Relaxed structures: Ca3PtGa3Sn2

Films of Ca3PtGa3Sn2 with (10-10) faces were cut to different thicknesses. Each has the bulk's composition, and bare surfaces. Indices refer to the conventional cell of the ordered crystal (P-62m). The in-plane lattice was held at the bulk's, and all atoms relaxed.

Ca3PtGa3Sn2 (P-62m), relaxed in PBEsol:
{"group": "P-62m", "cell": {"a": 7.203, "c": 4.391}, "sites": [["Ca", "3f", 0, 0.5939, 0], ["Ga", "3g", 0, 0.2236, 0.5], ["Pt", "1a", 0, 0, 0], ["Sn", "2d", "1/3", "2/3", 0.5]]}

The (10-10) surface of Ca3PtGa3Sn2 (P-62m), 6.2 Å film, relaxed in r2SCAN:
9
Lattice="4.4303 0 0 0 7.2626 0 0 0 18.0622" pbc="T T F"
Ca 0 4.965 6.519
Sn 2.215 0.126 6.607
Ga 2.215 2.779 7.7
Ca 0 0.659 9.031
Pt 0 3.644 9.031
Ga 2.215 5.377 9.031
Ga 2.215 2.779 10.362
Sn 2.215 0.126 11.456
Ca 0 4.965 11.543

The (10-10) surface of Ca3PtGa3Sn2 (P-62m), 6.2 Å film, relaxed in PBEsol:
9
Lattice="4.3903 0 0 0 7.203 0 0 0 18.0622" pbc="T T F"
Ca 0 4.921 6.535
Sn 2.195 0.115 6.629
Ga 2.195 2.76 7.699
Ca 0 0.645 9.031
Pt 0 3.622 9.031
Ga 2.195 5.35 9.031
Ga 2.195 2.76 10.363
Sn 2.195 0.115 11.433
Ca 0 4.921 11.527

The (10-10) surface of Ca3PtGa3Sn2 (P-62m), 12.5 Å film, relaxed in r2SCAN:
18
Lattice="4.4303 0 0 0 7.2626 0 0 0 24.298" pbc="T T F"
Ca 0 4.931 6.536
Sn 2.215 0.008 6.717
Ga 2.215 2.769 7.792
Ga 2.215 5.333 8.945
Ca 0 0.676 8.957
Pt 0 3.65 9.074
Ga 2.215 2.867 10.456
Sn 2.215 0.032 11.118
Ca 0 5.151 11.555
Ca 0 1.519 12.742
Sn 2.215 3.664 13.18
Ga 2.215 6.499 13.842
Pt 0 0.019 15.224
Ca 0 4.308 15.341
Ga 2.215 1.702 15.353
Ga 2.215 6.401 16.506
Sn 2.215 3.639 17.581
Ca 0 1.3 17.762

The (10-10) surface of Ca3PtGa3Sn2 (P-62m), 12.5 Å film, relaxed in PBEsol:
18
Lattice="4.3903 0 0 0 7.203 0 0 0 24.298" pbc="T T F"
Ca 0 4.88 6.577
Sn 2.195 0.012 6.745
Ga 2.195 2.734 7.808
Ca 0 0.663 8.971
Ga 2.195 5.29 8.968
Pt 0 3.623 9.105
Ga 2.195 2.851 10.476
Sn 2.195 0.038 11.112
Ca 0 5.12 11.578
Ca 0 1.519 12.72
Sn 2.195 3.639 13.186
Ga 2.195 6.453 13.822
Pt 0 0.021 15.193
Ga 2.195 1.689 15.33
Ca 0 4.264 15.327
Ga 2.195 6.335 16.49
Sn 2.195 3.614 17.553
Ca 0 1.278 17.721

The (10-10) surface of Ca3PtGa3Sn2 (P-62m), 18.7 Å film, relaxed in r2SCAN:
27
Lattice="4.4303 0 0 0 7.2626 0 0 0 30.5338" pbc="T T F"
Ca 0 4.937 6.507
Sn 2.215 0.019 6.675
Ga 2.215 2.781 7.756
Ca 0 0.67 8.926
Ga 2.215 5.343 8.923
Pt 0 3.653 9.054
Ga 2.215 2.836 10.424
Sn 2.215 0.021 11.086
Ca 0 5.151 11.551
Ca 0 1.469 12.739
Sn 2.215 3.638 13.165
Ga 2.215 6.47 13.858
Ga 2.215 1.594 15.267
Ca 0 4.331 15.267
Pt 0 7.251 15.267
Ga 2.215 6.47 16.676
Sn 2.215 3.638 17.369
Ca 0 1.469 17.795
Ca 0 5.151 18.983
Sn 2.215 0.021 19.448
Ga 2.215 2.836 20.11
Pt 0 3.653 21.48
Ca 0 0.67 21.608
Ga 2.215 5.343 21.611
Ga 2.215 2.781 22.777
Sn 2.215 0.019 23.859
Ca 0 4.937 24.027

The (10-10) surface of Ca3PtGa3Sn2 (P-62m), 18.7 Å film, relaxed in PBEsol:
27
Lattice="4.3903 0 0 0 7.203 0 0 0 30.5338" pbc="T T F"
Ca 0 4.883 6.573
Sn 2.195 0.018 6.731
Ga 2.195 2.741 7.793
Ca 0 0.652 8.97
Ga 2.195 5.295 8.971
Pt 0 3.62 9.107
Ga 2.195 2.817 10.465
Sn 2.195 0.023 11.112
Ca 0 5.115 11.59
Ca 0 1.468 12.745
Sn 2.195 3.615 13.189
Ga 2.195 6.422 13.864
Pt 0 -0.001 15.267
Ga 2.195 1.599 15.267
Ca 0 4.297 15.267
Ga 2.195 6.422 16.67
Sn 2.195 3.615 17.345
Ca 0 1.468 17.789
Ca 0 5.115 18.943
Sn 2.195 0.023 19.421
Ga 2.195 2.817 20.069
Pt 0 3.62 21.427
Ca 0 0.652 21.564
Ga 2.195 5.295 21.563
Ga 2.195 2.741 22.741
Sn 2.195 0.018 23.803
Ca 0 4.883 23.961
